Relaxed structures from a DFT study of interstitial Ni in GeTe (R3m)

They can include metastable forms and reference structures, such as a clean host or a free molecule. Learned potentials proposed many of the starting structures, and made any amorphous part.

A periodic cell (Ge25NiTe25), relaxed in DD-RSH-CAM:
51
Lattice="0 0 -10.8076 10.4285 6.0209 -3.6025 0 -12.0418 -3.6025" pbc="T T T"
Ge 8.313 -4.842 -14.441
Te 0.028 -9.651 -12.922
Te 2.092 -6.038 -12.942
Te 6.275 -6.032 -12.92
Te 4.189 -2.421 -12.92
Te 8.363 -2.417 -12.871
Te 6.286 1.184 -12.928
Te 10.323 1.282 -12.862
Te 8.363 4.816 -12.913
Ge 6.349 -3.583 -10.933
Ge 0.073 -7.202 -10.778
Ge 4.066 -7.221 -10.818
Ge 2.055 -3.748 -10.811
Ge 10.422 -3.633 -10.841
Ge 4.152 -0.046 -10.828
Ge 8.342 -0.032 -10.839
Ge 6.245 3.577 -10.85
Ge 10.424 3.585 -10.819
Ni 1.991 -6.082 -9.403
Te 2.12 -8.58 -9.27
Te 4.247 -4.797 -9.311
Te 8.36 -4.827 -9.299
Te 2.104 -1.236 -9.298
Te 6.269 -1.218 -9.299
Te 4.191 2.381 -9.329
Te 8.357 2.394 -9.306
Ge 4.174 -2.417 -7.25
Ge 2.067 1.07 -7.332
Ge 10.384 1.202 -7.261
Ge 6.27 -6.051 -7.249
Ge 8.331 -2.437 -7.235
Ge 6.26 1.168 -7.235
Ge 8.317 4.788 -7.225
Ge 2.111 -6.029 -7.083
Te 0.011 -7.242 -5.699
Te 4.224 -7.242 -5.677
Te 2.117 -3.591 -5.677
Te 6.285 -3.618 -5.718
Te 0.017 0.008 -5.721
Te 4.201 -0.013 -5.709
Te 8.358 0.003 -5.716
Te 6.259 3.607 -5.697
Ge 2.083 -8.5 -3.656
Ge 8.236 2.423 -3.73
Ge 4.175 -4.84 -3.619
Ge 6.239 -1.255 -3.633
Ge 2.07 -1.23 -3.643
Ge 4.161 2.383 -3.616
Ge 10.42 6.004 -3.628
Te 0.008 -2.412 -2.123
Te 2.097 1.192 -2.102

A periodic cell (Ge25NiTe25, charge -2), relaxed in DD-RSH-CAM:
51
Lattice="0 0 -10.8076 10.4285 6.0209 -3.6025 0 -12.0418 -3.6025" pbc="T T T"
Ge 10.294 -1.178 -14.6
Ge 8.294 -4.88 -14.48
Te 2.091 -6.022 -12.956
Te 8.362 -2.412 -12.967
Te 0.031 -9.621 -12.948
Te 6.263 -6.058 -12.943
Te 4.18 -2.423 -12.925
Te 6.316 1.224 -12.92
Te 8.37 4.831 -12.936
Ge 6.358 3.668 -11.11
Ge 4.201 -7.631 -10.966
Ge 2.078 -3.582 -10.851
Ge 4.169 -0.09 -10.946
Ge 8.309 0.015 -10.899
Ge 10.353 3.599 -10.878
Ge 6.211 -3.648 -10.828
Te 4.296 2.478 -9.573
Te 6.259 -1.202 -9.354
Te 4.176 -4.854 -9.316
Te 0.022 -4.809 -9.308
Te 8.337 -4.832 -9.278
Te 2.114 -1.186 -9.347
Te 10.421 -1.192 -9.322
Te 8.317 2.431 -9.341
Te 1.924 -8.429 -9.152
Ge 4.128 -2.543 -7.396
Ge 5.926 1.428 -7.359
Ge 8.556 4.938 -7.447
Ge 0.016 -9.628 -7.318
Ge 2.073 -6.047 -7.263
Ge 6.302 -5.988 -7.335
Ge 2.45 1.414 -7.298
Ge 8.368 -2.433 -7.248
Ge 10.377 1.178 -7.226
Ni 4.179 2.413 -5.892
Te 2.092 -3.596 -5.761
Te 4.218 -7.186 -5.714
Te 6.275 -3.599 -5.706
Te 0.022 0.01 -5.672
Te 8.314 0.021 -5.712
Te 10.415 3.614 -5.678
Te 6.375 3.679 -5.665
Te 4.093 -0.141 -5.553
Ge 10.426 6.016 -3.802
Ge 2.01 -8.391 -3.74
Ge 4.171 -4.857 -3.694
Ge 2.101 -1.197 -3.715
Ge 6.23 -1.206 -3.66
Ge 8.397 2.428 -3.733
Ge 4.154 2.396 -3.528
Te 2.007 1.157 -2.048

A periodic cell (Ge25NiTe25, charge +1, atomic moments summing to 0.8 μB), relaxed in r2SCAN+rVV10:
51
Lattice="0 0 -10.8076 10.4285 6.0209 -3.6025 0 -12.0418 -3.6025" pbc="T T T"
Ge 6.195 -8.417 -14.442
Ge 8.318 -4.824 -14.434
Te 2.116 -6.016 -12.951
Te 10.396 1.171 -13.033
Te 0.055 -9.639 -12.934
Te 6.305 -6.001 -12.912
Te 4.232 -2.371 -12.91
Te 8.388 -2.408 -12.912
Te 6.302 1.225 -12.934
Te 8.403 4.822 -12.928
Ge 0.004 -7.318 -10.895
Ge 4.098 -7.221 -10.86
Ge 8.287 -7.21 -10.869
Ge 2.015 -3.593 -10.946
Ge 6.237 -3.565 -10.851
Ge 4.222 -0.012 -10.88
Ge 8.331 -0.014 -10.854
Ge 10.326 3.652 -10.881
Ge 10.412 -3.607 -10.827
Te 6.271 -8.386 -9.351
Te 2.143 -1.15 -9.359
Te 2.12 -8.429 -9.329
Te 4.155 -4.755 -9.315
Te 8.376 -4.797 -9.335
Te 6.316 -1.18 -9.319
Te 4.202 2.427 -9.314
Te 8.394 2.423 -9.348
Ni 1.835 -3.581 -8.251
Ge 2.096 1.194 -7.279
Ge 10.38 1.186 -7.256
Ge 4.151 -9.638 -7.227
Ge 2.052 -6.026 -7.235
Ge 6.196 -6 -7.242
Ge 4.184 -2.403 -7.204
Ge 8.341 -2.42 -7.242
Ge 6.233 1.205 -7.233
Te 0.087 -0.011 -5.751
Te 2.13 -10.808 -5.703
Te 0.018 -7.207 -5.712
Te 4.232 -7.194 -5.697
Te 6.332 -3.62 -5.698
Te 4.218 0.04 -5.7
Te 8.371 0.01 -5.726
Te 2.186 -3.594 -5.643
Ge 2.068 -8.455 -3.652
Ge 8.273 2.447 -3.693
Ge 10.408 5.998 -3.673
Ge 4.176 -4.826 -3.625
Ge 2.072 -1.191 -3.624
Ge 6.257 -1.193 -3.64
Te 0.008 -2.379 -2.148

A periodic cell (Ge25NiTe25, charge +1, net moment 1 μB), relaxed in DD-RSH-CAM:
51
Lattice="0 0 -10.8076 10.4285 6.0209 -3.6025 0 -12.0418 -3.6025" pbc="T T T"
Te 8.417 -7.151 -16.401
Ge 8.345 -4.824 -14.458
Ge 0.065 -11.999 -14.366
Ge 10.419 -1.222 -14.436
Ge 8.344 2.187 -14.427
Te 0.042 -9.576 -12.883
Te 2.09 -5.979 -12.935
Te 6.278 -5.997 -12.948
Te 4.199 -2.39 -12.917
Te 8.383 -2.387 -12.897
Te 6.286 1.205 -12.912
Ge 4.099 -7.191 -10.923
Ge 6.218 -3.655 -10.88
Ge 2.064 -3.6 -10.878
Ge 8.331 -0.073 -10.874
Ge 6.237 3.587 -10.87
Ge 10.427 3.607 -10.851
Ge 4.163 -0.024 -10.832
Te 6.187 -8.447 -9.481
Te 2.118 -8.398 -9.317
Te 0.042 -4.787 -9.304
Te 4.196 -4.804 -9.321
Te 8.38 -4.772 -9.35
Te 2.145 -1.188 -9.278
Te 6.295 -1.221 -9.332
Te 4.194 2.421 -9.318
Te 8.376 2.405 -9.343
Ge 8.305 4.767 -7.444
Ge 0.042 -9.66 -7.27
Ge 8.342 -2.461 -7.268
Ge 6.253 1.139 -7.316
Ge 10.392 1.191 -7.283
Ge 2.078 -6.036 -7.223
Ge 6.152 -5.961 -7.206
Ge 4.17 -2.425 -7.239
Ge 2.105 1.208 -7.248
Te 0.034 -7.217 -5.712
Te 4.189 -7.216 -5.697
Te 2.131 -3.588 -5.699
Te 6.305 -3.575 -5.683
Te 0.051 0.026 -5.703
Te 4.213 0.016 -5.727
Te 8.369 0.031 -5.708
Ni 8.245 4.662 -4.652
Ge 4.118 -4.809 -3.665
Ge 2.109 -1.166 -3.69
Ge 4.171 2.399 -3.661
Ge 2.075 -8.432 -3.635
Ge 6.249 -1.248 -3.63
Te 0.094 -2.398 -2.178
Te 2.143 1.232 -2.108
